Relaxed structures from a DFT study of P on O's site in Nb2O5 (C2/c)

They can include metastable forms and reference structures, such as a clean host or a free molecule. Learned potentials proposed many of the starting structures, and made any amorphous part.

A periodic cell (Nb20O49P, charge +5), relaxed in r2SCAN:
70
Lattice="6.3972 -7.3394 0.0298 -7.8231 -2.4465 5.3619 -4.9713 -7.3394 -5.4214" pbc="T T T"
O -5.285 -6.911 -4.188
Nb -0.664 -13.552 -4.131
Nb -3.457 -11.032 -4.147
O -1.71 -15.059 -3.455
O -1.672 -10.162 -3.435
O -4.138 -9.381 -3.005
O -0.705 -12.588 -2.523
O -6.978 -9.973 -2.542
O -1.029 -7.556 -2.549
O -4.426 -5.228 -2.523
O -3.211 -11.789 -2.05
O 3.161 -9.486 -2.078
O -5.937 -7.465 -1.486
P -4.74 -6.409 -1.462
Nb -4.214 -13.301 -1.415
O -5.993 -12.587 -1.365
Nb -1.311 -11.093 -1.423
O 0.474 -10.362 -1.403
Nb -7.838 -8.524 -1.421
Nb -4.102 -8.879 -1.278
Nb 2.196 -6.24 -1.269
Nb -1.254 -6.009 -1.34
O 0.448 -5.304 -1.265
Nb 2.28 -10.824 -1.099
O -2.472 -14.315 -0.734
O -8.815 -11.834 -0.724
O -2.371 -9.456 -0.722
O 3.985 -7.01 -0.699
O -2.453 -4.588 -0.677
O -5.049 -14.9 -0.358
O -5.159 -10.093 -0.28
O -4.983 -5.449 -0.261
O 1.475 -2.736 -0.279
O 1.414 -7.726 -0.242
O -7.808 -9.44 0.138
O -1.46 -7.075 0.141
O -1.451 -2.23 0.118
O -7.771 -14.373 0.19
O -1.412 -11.997 0.158
O -10.335 -10.107 0.533
O -3.961 -12.576 0.632
O -3.982 -7.765 0.725
O 2.494 -5.267 0.694
O -3.973 -2.872 0.677
Nb -11.32 -8.574 1.065
Nb -4.96 -11.052 1.342
Nb -8.548 -11.04 1.277
O -6.748 -6.915 1.345
Nb -8.541 -6.172 1.27
O -6.765 -11.709 1.393
O -0.331 -9.348 1.381
Nb -2.099 -8.576 1.38
Nb 1.383 -8.511 1.444
O -0.285 -4.413 1.383
Nb -2.052 -3.737 1.409
Nb -4.955 -6.345 1.655
O -3.172 -10.145 1.974
O -9.714 -7.665 1.997
O -3.143 -5.245 2.028
O 0.711 -6.985 2.448
O -5.657 -4.582 2.36
O -5.679 -9.481 2.46
O -8.526 -5.188 2.804
O -2.114 -7.585 2.901
O -4.586 -2.06 3.346
O -4.638 -6.995 3.451
Nb -5.633 -3.674 3.949
Nb -2.735 -10.998 4.004
O -1.007 -10.235 4.025
Nb -2.754 -6.045 4.089

A periodic cell (Nb20O49P, charge +4, atomic moments summing to 0.8 μB), relaxed in r2SCAN:
70
Lattice="6.3972 -7.3394 0.0298 -7.8231 -2.4465 5.3619 -4.9713 -7.3394 -5.4214" pbc="T T T"
Nb -3.484 -6.056 -4.171
Nb -0.658 -13.605 -4.093
Nb -3.555 -11.078 -4.118
O -5.254 -6.859 -4.01
O -1.75 -15.04 -3.38
O -1.741 -10.168 -3.422
O -4.262 -9.498 -2.927
O 2.37 -12.112 -2.663
O -0.616 -12.566 -2.486
O -0.947 -7.796 -2.497
O -7.086 -10.033 -2.376
O -3.241 -11.811 -2.03
O 3.121 -9.43 -1.981
Nb -1.34 -11.074 -1.608
Nb -1.273 -5.17 -1.622
P -2.141 -7.732 -1.489
Nb -4.314 -13.322 -1.416
O -6.096 -12.633 -1.409
O 0.343 -10.179 -1.397
Nb -7.945 -8.491 -1.385
O -6.159 -7.698 -1.399
Nb -4.558 -8.689 -1.329
Nb 2.22 -6.149 -1.309
O 0.559 -5.234 -1.268
Nb 2.057 -10.992 -1.201
O -2.271 -9.216 -0.814
O -2.488 -14.226 -0.697
O -8.883 -11.892 -0.725
O 3.998 -7.032 -0.633
O -2.495 -4.308 -0.497
O -5.05 -14.925 -0.305
O -1.577 -6.88 -0.321
O -4.931 -10.17 -0.197
O 1.416 -7.626 -0.209
O -4.991 -5.184 -0.17
O 1.404 -2.709 -0.201
O -7.796 -14.438 0.166
O -1.484 -11.743 0.186
O -7.837 -9.453 0.217
O -1.42 -2.109 0.331
O -10.388 -10.123 0.608
O -3.956 -7.764 0.624
O -4.01 -12.613 0.693
O 2.507 -5.259 0.727
O -4 -2.786 0.74
Nb -8.559 -11.073 1.064
Nb -8.473 -5.948 1.113
O -6.815 -11.828 1.314
O -0.427 -9.235 1.271
O -6.777 -6.847 1.25
Nb -5.045 -11.136 1.432
Nb -2.26 -8.701 1.4
Nb 1.359 -8.567 1.358
Nb -4.974 -6.204 1.376
O -0.393 -4.42 1.358
Nb -2.165 -3.691 1.507
O -9.451 -7.71 1.779
O -3.137 -10.238 2.03
O -3.199 -5.242 2.029
O -5.688 -9.52 2.463
O 0.703 -7.005 2.502
O -5.741 -4.647 2.466
O -2.106 -7.605 2.834
O -8.692 -5.55 2.988
O -4.612 -7.016 3.335
O -4.712 -2.064 3.386
O -1.156 -10.309 3.942
Nb -2.856 -6.151 4.036
Nb -5.778 -3.636 3.981
Nb -2.901 -11.119 4.101

A periodic cell (Nb20O49P, charge +7), relaxed in r2SCAN:
70
Lattice="6.3972 -7.3394 0.0298 -7.8231 -2.4465 5.3619 -4.9713 -7.3394 -5.4214" pbc="T T T"
Nb -0.695 -13.638 -4.35
O -5.322 -6.895 -4.219
Nb -3.408 -11.013 -4.106
O -1.711 -15.005 -3.424
O -1.61 -10.208 -3.404
O -4.056 -9.382 -2.931
O -6.885 -9.921 -2.52
O -1.104 -7.564 -2.548
O -4.215 -5.603 -2.377
O -0.372 -12.758 -2.331
O -3.056 -11.876 -2.063
O 3.169 -9.501 -2.045
P -5.547 -5.991 -1.647
O 0.496 -10.405 -1.454
O -5.802 -7.51 -1.466
Nb -4.209 -13.291 -1.364
O -5.983 -12.596 -1.385
Nb -7.942 -8.592 -1.439
Nb -1.31 -5.993 -1.352
Nb -1.372 -10.936 -1.349
Nb 2.129 -6.182 -1.347
O 0.399 -5.286 -1.324
Nb -4.284 -8.944 -1.183
Nb 2.293 -10.797 -0.962
O -2.417 -14.304 -0.707
O -8.813 -11.846 -0.722
O -2.425 -9.423 -0.688
O 3.981 -7.021 -0.736
O -2.489 -4.573 -0.606
O -5.006 -14.897 -0.331
O -5.118 -10.308 -0.325
O 1.432 -7.673 -0.253
O -5.232 -5.316 -0.305
O 1.46 -2.757 -0.27
O -1.428 -7.052 0.13
O -1.431 -2.23 0.118
O -7.758 -14.347 0.227
O -1.427 -11.96 0.156
O -7.792 -9.455 0.154
O -10.329 -10.145 0.514
O -3.946 -7.681 0.53
O -3.946 -12.608 0.654
O 2.522 -5.251 0.671
O -3.969 -2.795 0.746
Nb -11.294 -8.623 1.068
Nb -8.484 -6.215 1.245
Nb -8.535 -11.03 1.287
O -0.346 -9.328 1.325
O -6.686 -6.9 1.331
O -6.759 -11.725 1.405
Nb -4.944 -11.145 1.448
Nb -2.105 -8.563 1.361
Nb 1.34 -8.434 1.435
O -0.23 -4.41 1.437
Nb -1.971 -3.704 1.434
Nb -4.882 -6.289 1.591
O -3.182 -10.129 1.973
O -9.701 -7.657 1.967
O -3.132 -5.201 2.008
O -5.652 -4.579 2.333
O -5.696 -9.481 2.418
O 0.693 -6.977 2.489
O -8.5 -5.197 2.794
O -2.149 -7.566 2.878
O -4.609 -2.068 3.348
O -4.639 -6.994 3.38
Nb -2.683 -11.048 3.958
O -0.991 -10.219 4.023
Nb -5.651 -3.738 3.955
Nb -2.745 -6.048 4.099

A periodic cell (Nb20O49P, charge +6, atomic moments summing to 0.6 μB), relaxed in r2SCAN:
70
Lattice="6.3972 -7.3394 0.0298 -7.8231 -2.4465 5.3619 -4.9713 -7.3394 -5.4214" pbc="T T T"
O -5.289 -6.903 -4.198
Nb -0.668 -13.554 -4.144
Nb -3.447 -11.033 -4.126
O -1.721 -15.056 -3.457
O -1.658 -10.177 -3.43
O -4.107 -9.352 -2.994
O -0.659 -12.615 -2.498
O -6.943 -9.956 -2.537
O -1.075 -7.553 -2.548
O -4.38 -5.286 -2.494
O 3.177 -9.459 -2.061
O -3.198 -11.788 -2.046
O -5.884 -7.483 -1.514
Nb -4.2 -13.298 -1.398
O -5.981 -12.599 -1.363
Nb -1.293 -11.099 -1.425
O 0.495 -10.366 -1.417
Nb -7.912 -8.573 -1.431
P -4.915 -6.291 -1.434
Nb -1.257 -5.993 -1.352
Nb 2.189 -6.258 -1.276
O 0.45 -5.302 -1.281
Nb -4.137 -8.953 -1.228
Nb 2.3 -10.781 -1.048
O -2.456 -14.31 -0.726
O -8.805 -11.843 -0.717
O -2.377 -9.468 -0.715
O 3.982 -7.008 -0.701
O -2.481 -4.592 -0.659
O -5.036 -14.914 -0.362
O -5.153 -10.205 -0.316
O 1.4 -7.743 -0.269
O 1.463 -2.752 -0.282
O -5.097 -5.362 -0.242
O -7.802 -9.445 0.149
O -1.438 -7.068 0.126
O -1.445 -2.23 0.111
O -7.764 -14.375 0.194
O -1.417 -11.989 0.161
O -10.327 -10.129 0.511
O -3.963 -12.592 0.648
O -3.991 -7.705 0.573
O 2.49 -5.264 0.693
O -3.967 -2.838 0.706
Nb -11.302 -8.601 1.05
Nb -8.546 -11.044 1.29
Nb -2.084 -8.569 1.346
O -6.729 -6.909 1.345
Nb -8.522 -6.176 1.27
O -6.759 -11.711 1.418
Nb -4.949 -11.082 1.386
O -0.334 -9.343 1.382
Nb 1.373 -8.474 1.442
O -0.274 -4.413 1.393
Nb -2.033 -3.729 1.416
Nb -4.939 -6.339 1.681
O -3.176 -10.122 1.961
O -9.714 -7.663 1.989
O -3.146 -5.228 2.027
O -5.66 -4.598 2.347
O -5.677 -9.459 2.432
O 0.705 -6.975 2.454
O -8.522 -5.177 2.801
O -2.145 -7.571 2.866
O -4.602 -2.073 3.349
O -4.642 -7 3.445
Nb -2.716 -10.99 4.002
O -0.989 -10.221 4.026
Nb -5.649 -3.723 3.963
Nb -2.738 -6.048 4.091

A periodic cell (Nb20O49P, charge +3), relaxed in r2SCAN:
70
Lattice="6.3972 -7.3394 0.0298 -7.8231 -2.4465 5.3619 -4.9713 -7.3394 -5.4214" pbc="T T T"
Nb -0.899 -13.396 -4.165
Nb -3.637 -10.971 -4.114
Nb -3.124 -6.309 -3.65
O -1.731 -15.025 -3.455
O -1.77 -10.113 -3.455
O -4.273 -9.431 -2.956
O 2.067 -12.131 -2.901
O -0.69 -12.504 -2.597
O -7.143 -10.054 -2.551
O -0.845 -7.507 -2.591
O -3.266 -11.878 -2.097
O 3.13 -9.507 -2.041
O -3.247 -6.981 -1.836
Nb -1.442 -10.911 -1.474
Nb -4.239 -13.402 -1.398
O -6.038 -12.676 -1.402
Nb 2.056 -11.115 -1.373
O 0.347 -10.228 -1.416
Nb -7.855 -8.493 -1.415
O -6.055 -7.765 -1.449
Nb 2.146 -6.097 -1.438
Nb -4.339 -8.607 -1.307
O 0.395 -5.287 -1.327
Nb -1.325 -6.048 -1.196
O -8.892 -11.802 -0.802
O 3.889 -6.995 -0.777
O -2.527 -14.331 -0.682
O -2.45 -9.426 -0.718
O -2.453 -4.541 -0.728
O -5.033 -10.128 -0.285
O -5.207 -15.076 -0.205
O 1.392 -7.609 -0.218
O -5.001 -5.213 -0.24
O 1.342 -2.671 -0.243
P -6.284 -16.209 0.07
O -7.927 -14.249 0.114
O -1.42 -11.933 0.073
O -7.826 -9.501 0.112
O -1.478 -2.118 0.188
O -1.365 -7.07 0.291
O -10.335 -10.177 0.582
O -3.98 -2.822 0.616
O -3.966 -12.617 0.659
O -3.964 -7.744 0.668
O 2.401 -5.224 0.658
O -6.779 -11.831 1.293
Nb -5.008 -11.098 1.283
Nb -8.514 -11.037 1.276
Nb 1.4 -8.604 1.306
O -6.76 -6.902 1.273
Nb -4.971 -6.212 1.321
Nb -8.448 -6.002 1.257
O -0.409 -4.398 1.287
Nb -2.215 -3.676 1.332
O -0.375 -9.379 1.399
Nb -2.149 -8.646 1.356
O -3.217 -10.168 1.952
O -9.464 -7.541 1.963
O -3.195 -5.258 1.956
O -5.758 -9.549 2.409
O -5.71 -4.595 2.424
O 0.704 -7.085 2.521
O -8.375 -5.013 2.829
O -2.169 -7.659 2.912
O -4.688 -6.974 3.31
O -4.678 -2.071 3.34
Nb -2.838 -6.031 3.949
Nb -3.049 -11.097 3.97
Nb -5.619 -3.659 3.966
O -1.16 -10 4.349

A periodic cell (Nb20O49P, atomic moments summing to 0.8 μB), relaxed in r2SCAN:
70
Lattice="6.3972 -7.3394 0.0298 -7.8231 -2.4465 5.3619 -4.9713 -7.3394 -5.4214" pbc="T T T"
P -5.555 -7.79 -4.296
Nb -0.77 -13.418 -4.097
Nb -3.561 -11.061 -4.071
Nb -3.631 -6.219 -4.09
O -1.898 -14.987 -3.368
O -1.735 -10.183 -3.403
O 2.077 -12.011 -2.876
O -4.254 -9.594 -2.851
O -7.097 -10.001 -2.613
O -0.667 -12.556 -2.471
O -0.718 -7.615 -2.527
O -3.226 -11.931 -2.049
O 3.175 -9.391 -2.001
O -3.244 -6.993 -2.033
Nb -4.261 -13.458 -1.372
O -6.035 -12.673 -1.364
Nb -1.42 -11.016 -1.361
Nb 2.14 -10.952 -1.387
Nb -7.848 -8.513 -1.386
Nb -1.468 -6.055 -1.402
Nb 2.079 -6.033 -1.424
O 0.297 -5.302 -1.42
O 0.35 -10.247 -1.349
Nb -4.267 -8.527 -1.333
O -6.043 -7.801 -1.306
O -8.825 -11.894 -0.771
O 3.831 -6.945 -0.787
O -2.494 -14.338 -0.677
O -2.443 -9.438 -0.711
O -2.407 -4.441 -0.723
O -5.04 -15.004 -0.227
O -4.97 -10.086 -0.216
O 1.363 -7.586 -0.241
O -4.924 -5.136 -0.207
O 1.425 -2.691 -0.171
O -7.811 -14.414 0.127
O -7.794 -9.529 0.117
O -1.459 -11.961 0.201
O -1.449 -7.02 0.154
O -1.141 -1.831 0.388
O -10.275 -10.178 0.588
O -3.955 -7.704 0.649
O 2.393 -5.272 0.643
O -3.863 -2.736 0.602
O -3.966 -12.61 0.695
O -6.776 -11.806 1.296
Nb -5.029 -11.072 1.32
Nb -8.59 -11.05 1.303
O -0.347 -9.317 1.304
Nb -2.095 -8.587 1.278
Nb 1.455 -8.535 1.305
O -6.788 -6.866 1.285
Nb -5.017 -6.173 1.297
O -0.388 -4.401 1.28
Nb -2.194 -3.729 1.322
Nb -8.602 -6.147 1.36
O -9.604 -7.715 1.944
O -3.164 -10.127 1.976
O -3.143 -5.234 1.993
O -5.736 -9.499 2.422
O 0.603 -7.073 2.51
O -5.657 -4.647 2.463
O -2.145 -7.607 2.83
O -8.577 -5.178 2.913
O -4.671 -6.975 3.319
O -4.648 -2.108 3.344
O -1.024 -10.222 3.811
Nb -2.836 -10.782 3.899
Nb -2.822 -6.08 4.003
Nb -5.64 -3.638 3.993

A periodic cell (Nb20O49P, charge -1), relaxed in r2SCAN:
70
Lattice="6.3972 -7.3394 0.0298 -7.8231 -2.4465 5.3619 -4.9713 -7.3394 -5.4214" pbc="T T T"
Nb -3.546 -11.058 -4.06
Nb -0.745 -13.405 -4.046
P -5.316 -7.531 -3.955
Nb -3.5 -6.097 -4.031
O -1.86 -14.97 -3.365
O -1.723 -10.158 -3.412
O 2.151 -11.928 -2.872
O -4.212 -9.682 -2.783
O -7.073 -9.964 -2.624
O -0.655 -12.489 -2.478
O -0.658 -7.601 -2.501
O -3.18 -11.935 -2.034
O 3.154 -9.387 -2.022
O -3.129 -6.954 -2
Nb -4.27 -13.434 -1.368
O -6.04 -12.649 -1.381
Nb -1.445 -10.94 -1.354
Nb 2.139 -10.907 -1.351
O 0.353 -10.211 -1.372
Nb -7.842 -8.509 -1.382
Nb -4.288 -8.422 -1.426
Nb 2.153 -6.054 -1.387
Nb -1.384 -6.044 -1.33
O 0.386 -5.289 -1.345
O -6.086 -7.762 -1.186
O -8.839 -11.89 -0.753
O -2.466 -14.316 -0.676
O -2.444 -9.383 -0.719
O 3.913 -6.964 -0.717
O -2.465 -4.535 -0.708
O -4.998 -14.948 -0.227
O -4.953 -10.015 -0.235
O 1.407 -7.608 -0.221
O -4.983 -5.135 -0.223
O 1.4 -2.667 -0.138
O -7.801 -14.4 0.141
O -7.784 -9.527 0.124
O -1.454 -2.254 0.068
O -1.415 -11.913 0.184
O -1.388 -7.029 0.202
O -10.233 -10.125 0.61
O -3.934 -7.664 0.62
O -3.944 -12.575 0.666
O 2.405 -5.252 0.654
O -3.96 -2.79 0.651
O -6.747 -11.762 1.274
Nb -8.555 -11.023 1.322
Nb -4.984 -11.021 1.273
O -0.355 -9.31 1.327
Nb -2.125 -8.601 1.31
Nb 1.451 -8.552 1.333
O -6.747 -6.847 1.338
Nb -8.538 -6.135 1.305
Nb -4.967 -6.131 1.298
O -0.372 -4.445 1.334
Nb -2.143 -3.706 1.315
O -3.172 -10.123 1.98
O -9.474 -7.681 2
O -3.163 -5.231 1.989
O -5.703 -9.485 2.441
O 0.625 -7.065 2.517
O -5.664 -4.62 2.501
O -2.145 -7.594 2.843
O -8.538 -5.123 2.82
O -4.645 -6.971 3.342
O -4.656 -2.088 3.36
O -1.055 -10.229 3.937
Nb -2.852 -10.92 3.999
Nb -2.837 -6.064 4.018
Nb -5.667 -3.611 4.028

A periodic cell (Nb48O119P, charge -1), relaxed in r2SCAN:
168
Lattice="-12.7944 0 -0.0595 -3.5454 7.3394 -10.813 -3.5454 -7.3394 -10.813" pbc="T T T"
O -17.308 -0.315 -21.017
P -7.448 -0.177 -20.28
O -10.381 -0.318 -19.596
O -12.852 0.287 -19.14
O -15.596 -0.275 -18.741
O -11.773 -2.099 -18.261
O -18.077 0.379 -18.243
Nb -9.976 -1.174 -17.606
Nb -6.388 -1.118 -17.595
Nb -16.304 1.284 -17.578
Nb -12.764 1.264 -17.614
O -14.53 2.031 -17.564
O -8.198 -0.471 -17.431
O -17.359 -2.06 -16.965
O -17.357 2.815 -16.951
O -10.977 0.368 -16.925
O -7.075 -2.697 -16.407
O -13.49 -0.279 -16.438
O -7.093 2.173 -16.415
O -9.991 -2.188 -16.078
O -16.3 0.296 -16.041
O -9.94 2.729 -16.042
O -12.483 -2.823 -15.561
O -6.053 -0.349 -15.557
O -12.455 2.086 -15.543
O -8.875 -4.432 -14.905
Nb -10.663 -3.711 -14.895
Nb -7.09 -3.698 -14.897
O -15.275 -1.999 -14.919
Nb -17.053 -1.265 -14.934
Nb -13.485 -1.274 -14.912
O -8.869 0.469 -14.857
Nb -10.662 1.183 -14.882
Nb -7.085 1.19 -14.878
O -15.268 2.908 -14.895
Nb -17.054 3.641 -14.901
Nb -13.481 3.629 -14.904
O -5.287 -2.807 -14.213
O -11.682 -0.367 -14.244
O -5.28 2.085 -14.206
O -11.659 4.515 -14.239
O -14.203 -4.609 -13.759
O -7.816 -2.164 -13.726
O -14.206 0.273 -13.746
O -7.794 2.743 -13.726
O -14.15 5.155 -13.723
O -17.051 -5.169 -13.383
O -10.655 -2.725 -13.361
O -17.057 -0.289 -13.388
O -17.068 4.642 -13.391
O -10.65 2.154 -13.341
O -13.176 -2.089 -12.862
O -13.166 2.8 -12.856
O -6.787 -4.524 -12.848
O -6.775 0.358 -12.85
O -6.784 5.281 -12.836
Nb -11.379 -6.076 -12.187
Nb -7.839 -6.057 -12.222
O -9.614 -5.31 -12.238
Nb -14.21 -3.64 -12.215
Nb -4.984 -3.614 -12.18
O -15.991 -2.892 -12.228
Nb -11.378 -1.181 -12.2
Nb -7.811 -1.175 -12.195
O -9.593 -0.444 -12.2
Nb -14.193 1.263 -12.215
Nb -4.968 1.253 -12.171
O -15.982 1.995 -12.217
Nb -11.362 3.705 -12.182
Nb -7.787 3.729 -12.187
O -9.581 4.435 -12.194
Nb -14.167 6.167 -12.195
Nb -4.959 6.222 -12.144
O -12.405 -4.537 -11.529
O -6.004 -2.078 -11.523
O -12.396 0.359 -11.545
O -6.034 2.759 -11.52
O -12.372 5.239 -11.54
O -14.94 -5.16 -11.073
O -8.551 7.067 -11.059
O -8.533 -2.7 -11.028
O -14.916 -0.28 -11.049
O -8.545 2.169 -11.032
O -14.924 4.671 -10.995
O -11.291 -7.055 -10.661
O -11.353 -2.159 -10.662
O -5.008 5.026 -10.747
O -4.992 -4.593 -10.633
O -4.956 0.268 -10.634
O -11.354 2.717 -10.648
O -7.573 -5.244 -10.188
O -13.888 -2.81 -10.159
O -13.877 2.083 -10.171
O -7.508 4.531 -10.152
O -7.485 -0.355 -10.148
Nb -14.861 -6.096 -9.494
Nb -5.739 -6.096 -9.492
O -10.298 -4.424 -9.494
Nb -12.078 -3.694 -9.493
Nb -8.52 -3.693 -9.494
O -3.901 -1.994 -9.462
Nb -14.909 -1.264 -9.514
Nb -5.688 -1.264 -9.472
O -10.299 0.438 -9.493
Nb -12.077 1.184 -9.484
Nb -8.52 1.185 -9.503
O -3.902 2.888 -9.463
Nb -14.905 3.61 -9.502
Nb -5.693 3.61 -9.486
O -10.3 5.365 -9.492
Nb -12.085 6.098 -9.474
Nb -8.515 6.098 -9.513
O -13.023 -5.246 -8.798
O -6.708 -2.811 -8.827
O -13.112 -0.356 -8.839
O -6.72 2.081 -8.817
O -13.089 4.529 -8.836
O -2.812 -4.594 -8.292
O -9.243 -2.156 -8.326
O -2.846 0.27 -8.294
O -9.244 2.72 -8.341
O -2.792 5.031 -8.184
O -12.067 -2.703 -7.958
O -12.055 2.167 -7.955
O -5.674 4.666 -7.992
O -5.66 -5.162 -7.913
O -5.683 -0.283 -7.936
O -8.194 -4.535 -7.458
O -14.594 -2.077 -7.463
O -14.565 2.761 -7.469
O -8.203 0.361 -7.442
Nb -6.388 -3.639 -6.772
O -4.608 -2.892 -6.758
Nb -12.788 -1.176 -6.791
Nb -9.22 -1.18 -6.787
O -11.006 -0.445 -6.788
Nb -6.405 1.263 -6.772
Nb -2.836 1.254 -6.757
O -4.617 1.995 -6.771
Nb -12.81 3.728 -6.8
Nb -9.235 3.705 -6.805
O -11.017 4.434 -6.793
Nb -2.82 -3.614 -6.746
O -7.423 -2.09 -6.126
O -13.824 0.357 -6.136
O -7.433 2.797 -6.131
O -9.943 -2.722 -5.624
O -3.541 -0.287 -5.599
O -9.95 2.155 -5.646
O -12.78 -2.166 -5.26
O -12.803 2.74 -5.262
O -6.391 0.271 -5.242
O -2.515 -2.805 -4.714
O -8.915 -0.366 -4.743
O -2.523 2.085 -4.721
O -5.322 -1.998 -4.068
Nb -7.113 -1.274 -4.075
Nb -3.544 -1.264 -4.053
O -11.73 0.469 -4.13
Nb -13.514 1.19 -4.109
Nb -9.938 1.183 -4.105
O -1.749 -0.351 -3.369
O -8.143 2.084 -3.443
O -4.297 0.299 -2.948
O -7.11 -0.282 -2.547
O -9.622 0.368 -2.062
O -12.399 -0.47 -1.56
O -2.524 0.377 -0.742

A periodic cell (Nb48O119P, charge +1), relaxed in r2SCAN:
168
Lattice="-12.7944 0 -0.0595 -3.5454 7.3394 -10.813 -3.5454 -7.3394 -10.813" pbc="T T T"
O -17.39 -0.357 -21.004
P -7.635 -0.361 -20.181
O -10.412 -0.286 -19.546
O -12.875 0.284 -19.136
O -15.626 -0.289 -18.765
O -11.775 -2.112 -18.25
O -18.117 0.353 -18.255
Nb -9.998 -1.167 -17.557
Nb -6.459 -1.128 -17.646
Nb -16.335 1.248 -17.588
Nb -12.797 1.26 -17.6
O -14.564 2.013 -17.577
O -8.246 -0.443 -17.331
O -17.39 -2.065 -16.981
O -17.385 2.787 -16.954
O -11.006 0.372 -16.896
O -7.103 -2.705 -16.424
O -13.508 -0.289 -16.441
O -7.118 2.173 -16.383
O -10.015 -2.189 -16.036
O -16.318 0.285 -16.047
O -9.968 2.735 -16.018
O -6.078 -0.355 -15.559
O -12.501 -2.834 -15.55
O -12.485 2.077 -15.541
O -8.879 -4.43 -14.886
Nb -10.669 -3.717 -14.877
Nb -7.098 -3.687 -14.902
O -15.301 -1.994 -14.91
Nb -17.084 -1.257 -14.924
Nb -13.51 -1.283 -14.912
Nb -10.682 1.173 -14.866
Nb -7.098 1.166 -14.863
O -15.293 2.91 -14.896
Nb -17.075 3.63 -14.89
Nb -13.496 3.617 -14.909
O -8.89 0.475 -14.813
O -5.302 -2.807 -14.198
O -11.697 -0.374 -14.229
O -5.292 2.084 -14.196
O -11.69 4.516 -14.234
O -14.219 -4.613 -13.754
O -14.214 0.27 -13.755
O -14.197 5.175 -13.762
O -7.813 -2.15 -13.716
O -7.787 2.738 -13.69
O -17.06 -5.157 -13.391
O -17.086 -0.273 -13.383
O -10.67 -2.734 -13.337
O -10.668 2.161 -13.331
O -17.076 4.585 -13.307
O -13.195 -2.09 -12.86
O -13.187 2.806 -12.857
O -6.795 -4.531 -12.831
O -6.787 0.386 -12.81
O -6.759 5.277 -12.822
Nb -4.975 6.263 -12.307
Nb -11.397 -6.082 -12.185
Nb -7.841 -6.07 -12.233
O -9.621 -5.338 -12.23
Nb -14.209 -3.628 -12.219
Nb -4.994 -3.618 -12.167
O -16.004 -2.911 -12.208
Nb -11.377 -1.186 -12.196
Nb -7.808 -1.169 -12.181
O -9.596 -0.452 -12.173
Nb -14.188 1.25 -12.222
O -15.981 1.974 -12.211
Nb -11.369 3.699 -12.178
Nb -7.789 3.724 -12.168
O -9.576 4.427 -12.165
Nb -14.186 6.139 -12.222
Nb -4.973 1.28 -12.146
O -12.376 5.256 -11.55
O -12.421 -4.537 -11.534
O -6.014 -2.083 -11.505
O -12.406 0.348 -11.549
O -5.926 2.905 -11.483
O -14.935 -5.204 -11.075
O -14.931 -0.299 -11.059
O -14.894 4.629 -11.054
O -8.54 -2.706 -11.011
O -8.456 2.201 -10.971
O -8.546 7.067 -11.048
O -11.351 -7.063 -10.649
O -4.973 -4.61 -10.609
O -11.381 -2.166 -10.65
O -4.989 0.29 -10.619
O -11.378 2.715 -10.646
O -4.562 5.742 -10.343
O -7.597 -5.264 -10.17
O -13.914 -2.828 -10.161
O -13.894 2.05 -10.169
O -7.362 4.626 -10.167
O -7.501 -0.358 -10.117
Nb -14.829 -6.15 -9.531
O -10.32 -4.433 -9.489
Nb -12.101 -3.692 -9.502
Nb -8.565 -3.663 -9.464
O -3.924 -1.996 -9.459
Nb -14.932 -1.267 -9.522
Nb -5.707 -1.267 -9.451
O -10.312 0.436 -9.519
Nb -12.117 1.177 -9.48
Nb -8.559 1.16 -9.465
O -3.931 2.949 -9.54
Nb -14.921 3.601 -9.53
O -10.28 5.334 -9.474
Nb -12.054 6.058 -9.488
Nb -8.505 6.13 -9.487
Nb -5.857 -5.99 -9.445
Nb -5.747 3.599 -9.424
O -13.091 4.511 -8.863
O -13.086 -5.27 -8.84
O -6.709 -2.833 -8.814
O -13.13 -0.379 -8.832
O -6.685 2.106 -8.766
O -2.928 -4.744 -8.299
O -9.243 -2.154 -8.309
O -2.86 0.258 -8.297
O -9.231 2.708 -8.321
O -2.79 4.978 -8.214
O -12.07 2.157 -7.959
O -5.661 4.692 -7.952
O -12.093 -2.738 -7.948
O -5.705 -0.29 -7.912
O -5.634 -5.195 -7.842
O -14.617 -2.141 -7.475
O -14.572 2.743 -7.485
O -8.192 -4.548 -7.447
O -8.21 0.367 -7.438
Nb -2.843 -3.679 -6.777
O -4.61 -2.926 -6.759
Nb -12.823 -1.205 -6.789
Nb -9.246 -1.164 -6.761
O -11.035 -0.467 -6.795
Nb -2.839 1.251 -6.762
O -4.621 1.994 -6.771
Nb -9.247 3.705 -6.786
Nb -12.834 3.756 -6.823
O -11.032 4.43 -6.8
Nb -6.419 -3.621 -6.735
Nb -6.4 1.25 -6.724
O -7.43 -2.077 -6.117
O -13.839 0.338 -6.142
O -7.44 2.784 -6.107
O -9.944 -2.73 -5.63
O -3.559 -0.298 -5.605
O -9.963 2.149 -5.637
O -12.803 2.754 -5.275
O -12.813 -2.173 -5.241
O -6.384 0.27 -5.195
O -2.525 -2.816 -4.712
O -8.919 -0.37 -4.747
O -2.534 2.09 -4.729
O -5.339 -2.021 -4.074
Nb -7.13 -1.279 -4.053
Nb -3.576 -1.285 -4.077
O -11.738 0.467 -4.125
Nb -9.945 1.185 -4.093
Nb -13.494 1.25 -4.144
O -1.726 -0.341 -3.377
O -8.154 2.073 -3.425
O -4.287 0.277 -2.952
O -7.116 -0.301 -2.522
O -9.63 0.357 -2.056
O -12.426 -0.418 -1.524
O -2.495 0.365 -0.751
